Relaxed structures: V8Ru

Films of V8Ru with (101) faces were cut to different thicknesses. Each has the bulk's composition, and bare surfaces. Indices refer to the conventional cell of the ordered crystal (I4/mmm). On the cubic axes of the simpler crystal in which V and Ru aren't told apart, (101) is of the type {310}. The in-plane lattice was held at the bulk's, and all atoms relaxed.

The (101) surface of V8Ru (I4/mmm), 5.6 Å film, relaxed in r2SCAN:
18
Lattice="6.5003 0.0006 0 -0.3382 6.4915 0 0 0 17.6639" pbc="T T F"
V 3.887 2.481 6.637
V 1.678 0.496 6.656
V 5.754 4.791 6.656
Ru 5.904 0.566 7.394
V 1.446 2.78 7.395
V 3.462 4.903 7.395
V 3.428 0.855 8.357
V 5.487 3.024 8.357
V 1.044 5.18 8.356
V 1.04 1.075 9.306
V 3.085 3.242 9.308
V 5.142 5.398 9.306
Ru 5.064 1.364 10.27
V 0.668 3.518 10.268
V 2.684 5.642 10.268
V 2.79 1.434 11.008
V 4.876 3.631 11.008
V 0.243 5.94 11.027

The (101) surface of V8Ru (I4/mmm), 5.6 Å film, relaxed in PBEsol:
18
Lattice="6.45 0 0 -0.3362 6.4413 0 0 0 17.6639" pbc="T T F"
V 1.671 0.497 6.661
V 3.844 2.473 6.659
V 5.705 4.747 6.661
Ru 5.849 0.57 7.39
V 1.434 2.75 7.407
V 3.442 4.866 7.407
V 3.404 0.847 8.371
V 5.445 2.997 8.371
V 1.031 5.143 8.353
V 1.028 1.068 9.292
V 3.065 3.213 9.311
V 5.101 5.359 9.292
Ru 5.034 1.344 10.274
V 0.654 3.49 10.257
V 2.663 5.606 10.257
V 2.762 1.418 11.003
V 4.842 3.609 11.003
V 0.252 5.883 11.004

The (101) surface of V8Ru (I4/mmm), 8.4 Å film, relaxed in r2SCAN:
27
Lattice="6.5003 0.0006 0 -0.3382 6.4915 0 0 0 20.4593" pbc="T T F"
V 3.909 2.46 6.646
V 1.71 0.438 6.677
V 5.813 4.762 6.677
Ru 5.918 0.554 7.441
V 1.474 2.773 7.394
V 3.47 4.875 7.394
V 1.068 5.156 8.314
V 3.431 0.853 8.354
V 5.489 3.021 8.354
V 3.097 3.231 9.242
V 1.036 1.069 9.293
V 5.148 5.402 9.293
Ru 5.145 1.287 10.23
V 0.713 3.465 10.23
V 2.739 5.599 10.23
V 2.754 1.504 11.166
V 4.804 3.664 11.166
V 0.355 5.834 11.218
V 0.359 1.72 12.105
V 2.383 3.908 12.145
V 4.463 6.044 12.105
Ru 4.373 2.02 13.018
V -0.018 4.189 13.065
V 1.978 6.292 13.065
V 6.381 0.114 13.813
V 2.081 2.135 13.782
V 4.139 4.303 13.782

The (101) surface of V8Ru (I4/mmm), 8.4 Å film, relaxed in PBEsol:
27
Lattice="6.45 0 0 -0.3362 6.4413 0 0 0 20.4593" pbc="T T F"
V 1.689 0.443 6.689
V 3.86 2.458 6.67
V 5.759 4.732 6.689
Ru 5.856 0.564 7.448
V 1.451 2.75 7.411
V 3.443 4.849 7.411
V 1.051 5.125 8.326
V 3.398 0.848 8.365
V 5.444 3.003 8.365
V 1.029 1.067 9.297
V 3.074 3.205 9.252
V 5.102 5.358 9.297
Ru 5.105 1.276 10.23
V 0.704 3.435 10.23
V 2.72 5.559 10.23
V 2.731 1.486 11.163
V 4.772 3.636 11.163
V 0.351 5.789 11.207
V 0.362 1.704 12.095
V 2.374 3.869 12.134
V 4.431 5.991 12.095
Ru 4.354 1.989 13.012
V -0.018 4.145 13.049
V 1.973 6.244 13.049
V 6.351 0.094 13.789
V 2.072 2.11 13.771
V 4.115 4.262 13.771

The (101) surface of V8Ru (I4/mmm), 11.2 Å film, relaxed in r2SCAN:
36
Lattice="6.5003 0.0006 0 -0.3382 6.4915 0 0 0 23.2547" pbc="T T F"
V 3.908 2.461 6.648
V 1.717 0.435 6.668
V 5.817 4.754 6.668
Ru 5.922 0.549 7.446
V 1.474 2.762 7.381
V 3.48 4.876 7.381
V 3.437 0.845 8.336
V 5.497 3.015 8.336
V 1.079 5.147 8.305
V 3.114 3.215 9.243
V 1.05 1.056 9.296
V 5.162 5.388 9.296
V 0.729 3.451 10.222
V 2.754 5.584 10.222
Ru 5.152 1.28 10.254
V 2.742 1.503 11.17
V 4.804 3.675 11.17
V 0.376 5.814 11.176
V 0.37 1.713 12.085
V 2.399 3.894 12.078
V 4.471 6.033 12.085
Ru 4.46 1.937 13.001
V 0.02 4.124 13.033
V 2.045 6.257 13.033
V 6.499 0.002 14.012
V 2.062 2.16 13.958
V 4.112 4.32 13.958
V 4.115 0.202 14.919
V 6.175 2.372 14.919
V 1.696 4.561 14.949
Ru 3.69 2.668 15.808
V 1.638 0.454 15.874
V 5.794 4.832 15.874
V 5.705 0.756 16.607
V 1.395 2.781 16.587
V 3.458 4.954 16.587

The (101) surface of V8Ru (I4/mmm), 11.2 Å film, relaxed in PBEsol:
36
Lattice="6.45 0 0 -0.3362 6.4413 0 0 0 23.2547" pbc="T T F"
V 1.7 0.434 6.688
V 3.863 2.456 6.678
V 5.769 4.721 6.688
V 1.46 2.737 7.408
V 3.456 4.841 7.408
Ru 5.865 0.556 7.462
V 1.064 5.113 8.324
V 3.407 0.837 8.356
V 5.456 2.995 8.356
V 1.044 1.05 9.307
V 3.092 3.188 9.261
V 5.12 5.344 9.307
V 0.718 3.42 10.23
V 2.736 5.546 10.23
Ru 5.111 1.271 10.261
V 2.716 1.49 11.169
V 4.767 3.651 11.169
V 0.368 5.773 11.178
V 0.372 1.701 12.086
V 2.384 3.859 12.077
V 4.435 5.981 12.086
Ru 4.428 1.92 12.994
V 0.016 4.086 13.024
V 2.034 6.212 13.024
V 2.044 2.141 13.948
V 4.082 4.288 13.948
V 6.446 0.003 13.994
V 4.083 0.196 14.898
V 6.131 2.354 14.898
V 1.688 4.52 14.931
V 1.629 0.454 15.847
Ru 3.674 2.635 15.792
V 5.746 4.791 15.847
V 5.675 0.735 16.576
V 1.388 2.757 16.567
V 3.433 4.911 16.567
